Relaxed structures: CuAlO2

In CuAlO2, a fraction x of the Al atoms was replaced by Sc. Every composition used one cell of 12 atoms with 3 of these sites, and the atoms and the lattice relaxed.

Cu3ScAl2O6 (C2/m), relaxed in LDA (Quantum ESPRESSO):
{"group": "C2/m", "cell": {"a": 5.084, "b": 8.809, "c": 5.841, "beta": 106.93}, "sites": [["Al", "4h", 0, 0.1666, 0.5], ["Cu", "2a", 0, 0, 0], ["Cu", "4g", 0, 0.3241, 0], ["O", "4i", 0.0817, 0, 0.3247], ["O", "8j", 0.1211, 0.3204, 0.3251], ["Sc", "2d", 0, 0.5, 0.5]]}

Cu3Sc2AlO6 (C2/m), relaxed in LDA (Quantum ESPRESSO):
{"group": "C2/m", "cell": {"a": 5.292, "b": 9.173, "c": 5.858, "beta": 107.74}, "sites": [["Al", "2d", 0, 0.5, 0.5], ["Cu", "2a", 0, 0, 0], ["Cu", "4g", 0, 0.346, 0], ["O", "4i", 0.1318, 0, 0.3228], ["O", "8j", 0.0942, 0.3459, 0.3231], ["Sc", "4h", 0, 0.1667, 0.5]]}
